Relaxed structures from a DFT study of Ba on Al's site in AlN (P63mc)

They can include metastable forms, forms that only their symmetry keeps from distorting, and reference structures, such as a clean host or a free molecule. Many lattices were held, and may come from another functional.

A supercell with the defect (35 Al, 1 Ba and 36 N atoms, charge -1), relaxed in r2SCAN:
72
Lattice="9.3154 0 0 4.6577 8.0673 0 0 0 9.952" pbc="T T T"
Al 4.653 4.486 0.011
Ba 9.311 1.797 0.194
N 3.074 1.786 1.908
N 6.233 1.786 1.908
N 4.653 4.486 1.906
N 7.781 4.468 1.908
N 10.841 4.468 1.908
N 6.202 7.203 1.908
N 9.311 7.175 1.901
N 12.42 7.203 1.908
Al 4.653 0.899 2.482
Al 3.092 3.585 2.486
Al 6.214 3.584 2.485
Al 4.653 6.288 2.486
Al 7.759 6.279 2.482
Al 10.863 6.279 2.482
Al 1.6 0.87 2.681
Al 7.706 0.87 2.681
N 9.311 1.797 2.668
Al 9.311 3.65 2.681
N 4.653 0.898 4.372
N 3.104 3.591 4.379
N 6.202 3.591 4.379
N 4.653 6.274 4.379
N 7.761 6.28 4.372
N 10.861 6.28 4.372
N 1.639 0.847 4.541
N 7.667 0.848 4.541
N 9.311 3.695 4.541
Al 9.311 1.797 4.828
Al 3.143 1.809 5.014
Al 6.163 1.809 5.014
Al 4.653 4.486 4.987
Al 7.726 4.516 5.014
Al 10.896 4.516 5.014
Al 6.216 7.132 5.014
Al 12.406 7.132 5.014
Al 9.311 7.175 4.983
N 3.145 1.827 6.869
N 6.162 1.827 6.869
N 9.311 1.797 6.859
N 4.653 4.486 6.889
N 7.71 4.509 6.869
N 10.912 4.509 6.869
N 6.201 7.121 6.869
N 12.42 7.121 6.869
N 9.311 7.175 6.89
Al 1.584 0.88 7.377
Al 7.723 0.88 7.377
Al 9.311 3.631 7.377
Al 4.653 0.903 7.503
Al 3.105 3.592 7.483
Al 6.202 3.592 7.483
Al 4.653 6.274 7.483
Al 7.756 6.277 7.503
Al 10.866 6.277 7.503
N 1.859 0.721 9.177
N 7.448 0.72 9.177
N 9.311 3.948 9.177
N 4.653 0.898 9.391
N 3.095 3.586 9.39
N 6.211 3.586 9.39
N 4.653 6.285 9.39
N 7.76 6.279 9.391
N 10.862 6.279 9.391
Al 3.134 1.766 9.934
Al 6.173 1.766 9.934
Al 7.769 4.53 9.934
Al 10.853 4.53 9.934
Al 6.249 7.162 9.934
Al 9.311 7.175 9.948
Al 12.373 7.162 9.934

A supercell with the defect (95 Al, 1 Ba and 96 N atoms, charge -1), relaxed in r2SCAN:
192
Lattice="12.4205 0 0 6.2102 10.7565 0 0 0 14.928" pbc="T T T"
Al 6.21 1.804 0.019
Al 4.653 4.479 0.005
Al 7.768 4.479 0.005
Al 6.21 7.177 0.005
Al 9.306 7.165 0.018
Al 15.535 7.165 0.018
Ba 12.417 1.79 0.159
N 3.087 1.783 1.907
N 6.21 1.799 1.918
N 9.333 1.782 1.907
N 4.651 4.478 1.909
N 7.769 4.478 1.909
N 10.885 4.471 1.908
N 13.955 4.471 1.907
N 6.21 7.179 1.909
N 9.309 7.167 1.918
N 12.42 7.167 1.906
N 15.531 7.167 1.918
N 7.762 9.88 1.908
N 10.865 9.861 1.906
N 13.975 9.861 1.906
N 17.078 9.88 1.907
Al 4.658 0.897 2.498
Al 7.763 0.897 2.498
Al 3.092 3.578 2.498
Al 6.211 3.589 2.497
Al 9.329 3.578 2.498
Al 4.661 6.273 2.497
Al 7.76 6.273 2.497
Al 10.867 6.274 2.498
Al 13.974 6.274 2.498
Al 6.21 8.979 2.498
Al 9.315 8.963 2.498
Al 12.42 8.964 2.488
Al 15.526 8.963 2.498
N 12.42 1.792 2.641
Al 1.609 0.864 2.665
Al 10.812 0.864 2.666
Al 12.421 3.65 2.665
N 4.67 0.898 4.397
N 7.752 0.898 4.397
N 3.103 3.584 4.406
N 6.211 3.589 4.394
N 9.319 3.584 4.406
N 4.661 6.274 4.394
N 7.761 6.274 4.394
N 10.861 6.284 4.397
N 13.981 6.284 4.397
N 6.211 8.968 4.406
N 9.32 8.953 4.397
N 12.421 8.964 4.388
N 15.522 8.953 4.397
N 1.648 0.842 4.529
N 10.774 0.842 4.529
N 12.421 3.695 4.529
Al 12.421 1.793 4.8
Al 3.14 1.797 5.037
Al 6.21 1.795 4.984
Al 9.28 1.796 5.037
Al 4.66 4.483 4.983
Al 7.761 4.483 4.983
Al 10.847 4.51 5.036
Al 13.994 4.51 5.037
Al 6.21 7.169 4.983
Al 9.314 7.17 4.983
Al 12.42 7.172 4.981
Al 15.527 7.17 4.983
Al 7.777 9.828 5.036
Al 17.064 9.828 5.037
Al 10.869 9.859 4.981
Al 13.972 9.859 4.981
N 12.42 1.792 6.823
N 3.125 1.802 6.917
N 6.21 1.795 6.88
N 9.295 1.802 6.918
N 4.665 4.486 6.877
N 7.755 4.486 6.877
N 10.849 4.494 6.917
N 13.991 4.494 6.917
N 6.21 7.163 6.877
N 9.313 7.169 6.88
N 12.42 7.173 6.877
N 15.527 7.169 6.88
N 7.764 9.838 6.917
N 17.076 9.837 6.917
N 10.87 9.858 6.877
N 13.97 9.858 6.877
Al 1.537 0.906 7.439
Al 10.884 0.906 7.439
Al 12.421 3.567 7.439
Al 4.667 0.892 7.48
Al 7.753 0.892 7.48
Al 3.12 3.594 7.482
Al 6.21 3.587 7.474
Al 9.301 3.594 7.482
Al 4.659 6.274 7.473
Al 7.762 6.274 7.474
Al 10.868 6.285 7.48
Al 13.974 6.285 7.48
Al 6.21 8.947 7.482
Al 9.324 8.958 7.48
Al 12.42 8.964 7.474
Al 15.517 8.958 7.48
N 1.55 0.899 9.356
N 4.669 0.888 9.365
N 7.752 0.888 9.365
N 10.872 0.899 9.356
N 3.121 3.595 9.359
N 6.211 3.587 9.37
N 9.301 3.594 9.359
N 12.421 3.582 9.356
N 4.659 6.275 9.369
N 7.763 6.275 9.369
N 10.87 6.289 9.365
N 13.972 6.289 9.365
N 6.211 8.947 9.359
N 9.329 8.959 9.365
N 12.421 8.964 9.372
N 15.513 8.959 9.365
Al 3.114 1.797 9.925
Al 9.306 1.797 9.925
Al 10.86 4.487 9.926
Al 13.982 4.487 9.925
Al 7.763 9.85 9.926
Al 17.078 9.85 9.925
Al 6.21 1.792 9.964
Al 12.42 1.792 9.971
Al 4.661 4.484 9.967
Al 7.76 4.484 9.967
Al 6.21 7.168 9.967
Al 9.316 7.171 9.964
Al 12.42 7.173 9.967
Al 15.525 7.171 9.964
Al 10.87 9.859 9.967
Al 13.971 9.859 9.967
N 3.137 1.81 11.801
N 9.283 1.81 11.801
N 10.836 4.5 11.801
N 14.004 4.5 11.801
N 7.763 9.823 11.802
N 17.077 9.823 11.801
N 6.21 1.796 11.853
N 12.419 1.792 11.895
N 4.663 4.485 11.863
N 7.757 4.485 11.863
N 6.21 7.164 11.863
N 9.312 7.169 11.853
N 12.42 7.17 11.863
N 15.529 7.168 11.853
N 10.867 9.86 11.863
N 13.973 9.86 11.863
Al 1.614 0.861 12.384
Al 4.659 0.901 12.449
Al 7.761 0.901 12.449
Al 10.806 0.86 12.383
Al 3.101 3.583 12.427
Al 9.32 3.582 12.427
Al 12.421 3.656 12.384
Al 10.864 6.273 12.449
Al 13.977 6.273 12.449
Al 6.21 8.97 12.427
Al 9.312 8.96 12.449
Al 15.529 8.96 12.449
Al 6.21 3.584 12.45
Al 4.656 6.276 12.45
Al 7.765 6.276 12.45
Al 12.42 8.963 12.456
N 1.911 0.691 14.17
N 10.509 0.69 14.17
N 12.422 3.998 14.17
N 4.726 0.895 14.346
N 7.695 0.895 14.346
N 3.096 3.58 14.344
N 9.326 3.579 14.344
N 10.835 6.333 14.346
N 14.006 6.334 14.346
N 9.35 8.906 14.346
N 15.49 8.906 14.346
N 6.21 8.977 14.344
N 12.42 8.964 14.35
N 6.211 3.593 14.353
N 4.664 6.272 14.353
N 7.758 6.272 14.353
Al 3.178 1.76 14.911
Al 9.242 1.759 14.911
Al 10.861 4.561 14.91
Al 13.981 4.561 14.91
Al 12.42 7.174 14.924
Al 7.829 9.815 14.91
Al 17.012 9.813 14.911
Al 10.87 9.858 14.924
Al 13.969 9.858 14.924

A supercell with the defect (35 Al, 1 Ba and 36 N atoms, charge -1), relaxed in HSE06 with r2SCAN's correction to the forces for the k-mesh:
72
Lattice="9.3133 0 0 4.6567 8.0656 0 0 0 9.9491" pbc="T T T"
Al 4.657 4.481 0.006
Ba 9.313 1.792 0.186
N 3.075 1.779 1.903
N 6.233 1.779 1.902
N 4.654 4.479 1.9
N 7.781 4.461 1.903
N 10.841 4.461 1.903
N 6.202 7.195 1.902
N 9.311 7.167 1.896
N 12.419 7.195 1.903
Al 4.656 0.895 2.476
Al 3.096 3.58 2.479
Al 6.217 3.579 2.479
Al 4.657 6.283 2.479
Al 7.762 6.274 2.476
Al 10.865 6.273 2.476
Al 1.603 0.866 2.673
Al 7.709 0.866 2.673
N 9.311 1.79 2.65
Al 9.313 3.644 2.673
N 4.659 0.896 4.366
N 3.111 3.589 4.373
N 6.208 3.589 4.373
N 4.659 6.271 4.373
N 7.766 6.277 4.366
N 10.866 6.277 4.366
N 1.644 0.847 4.533
N 7.674 0.847 4.533
N 9.316 3.69 4.533
Al 9.313 1.792 4.826
Al 3.147 1.805 5.008
Al 6.167 1.805 5.008
Al 4.657 4.481 4.98
Al 7.729 4.511 5.008
Al 10.898 4.511 5.008
Al 6.219 7.127 5.008
Al 12.408 7.127 5.008
Al 9.314 7.17 4.977
N 3.146 1.821 6.863
N 6.162 1.821 6.863
N 9.311 1.79 6.854
N 4.654 4.479 6.882
N 7.71 4.502 6.863
N 10.912 4.501 6.863
N 6.202 7.114 6.863
N 12.42 7.114 6.863
N 9.311 7.167 6.882
Al 1.588 0.875 7.372
Al 7.725 0.875 7.372
Al 9.313 3.626 7.372
Al 4.656 0.899 7.496
Al 3.108 3.587 7.476
Al 6.205 3.587 7.476
Al 4.657 6.268 7.476
Al 7.759 6.272 7.496
Al 10.868 6.272 7.496
N 1.863 0.721 9.172
N 7.455 0.72 9.172
N 9.316 3.943 9.172
N 4.659 0.897 9.384
N 3.102 3.584 9.383
N 6.217 3.584 9.383
N 4.659 6.282 9.383
N 7.765 6.276 9.384
N 10.867 6.276 9.384
Al 3.137 1.761 9.926
Al 6.176 1.761 9.926
Al 7.772 4.525 9.926
Al 10.855 4.525 9.926
Al 6.253 7.157 9.926
Al 9.314 7.17 9.94
Al 12.375 7.157 9.926

A supercell with the defect (35 Al, 1 Ba and 36 N atoms, charge -1), relaxed in PBEsol with r2SCAN's correction to the forces for the k-mesh:
72
Lattice="9.3391 0 0 4.6695 8.0879 0 0 0 9.9644" pbc="T T T"
Al 4.67 4.494 0.006
Ba 9.338 1.797 0.186
N 3.083 1.784 1.905
N 6.25 1.784 1.905
N 4.667 4.491 1.905
N 7.802 4.473 1.906
N 10.871 4.473 1.905
N 6.219 7.215 1.905
N 9.336 7.186 1.899
N 12.454 7.215 1.905
Al 4.669 0.897 2.477
Al 3.105 3.59 2.482
Al 6.234 3.589 2.482
Al 4.669 6.3 2.482
Al 7.783 6.291 2.477
Al 10.895 6.291 2.477
Al 1.609 0.868 2.675
Al 7.729 0.867 2.675
N 9.336 1.795 2.66
Al 9.339 3.656 2.675
N 4.672 0.898 4.371
N 3.12 3.599 4.379
N 6.225 3.599 4.379
N 4.672 6.289 4.379
N 7.788 6.294 4.372
N 10.896 6.295 4.372
N 1.65 0.849 4.544
N 7.695 0.849 4.544
N 9.342 3.701 4.544
Al 9.339 1.798 4.831
Al 3.157 1.812 5.014
Al 6.182 1.811 5.015
Al 4.67 4.494 4.988
Al 7.749 4.524 5.015
Al 10.93 4.525 5.015
Al 6.236 7.145 5.015
Al 12.442 7.144 5.015
Al 9.339 7.189 4.984
N 3.155 1.826 6.875
N 6.178 1.826 6.875
N 9.336 1.795 6.856
N 4.667 4.491 6.894
N 7.73 4.514 6.875
N 10.943 4.514 6.875
N 6.219 7.133 6.876
N 12.454 7.132 6.875
N 9.336 7.187 6.895
Al 1.59 0.879 7.376
Al 7.748 0.879 7.375
Al 9.339 3.633 7.376
Al 4.669 0.901 7.51
Al 3.117 3.597 7.489
Al 6.221 3.597 7.489
Al 4.669 6.285 7.489
Al 7.78 6.289 7.509
Al 10.897 6.289 7.51
N 1.863 0.726 9.184
N 7.481 0.725 9.183
N 9.342 3.948 9.183
N 4.672 0.899 9.402
N 3.112 3.595 9.4
N 6.234 3.594 9.4
N 4.672 6.299 9.4
N 7.786 6.294 9.401
N 10.897 6.294 9.402
Al 3.143 1.769 9.943
Al 6.196 1.769 9.943
Al 7.793 4.534 9.943
Al 10.886 4.534 9.943
Al 6.266 7.178 9.943
Al 12.413 7.178 9.943
Al 9.339 7.189 9.956
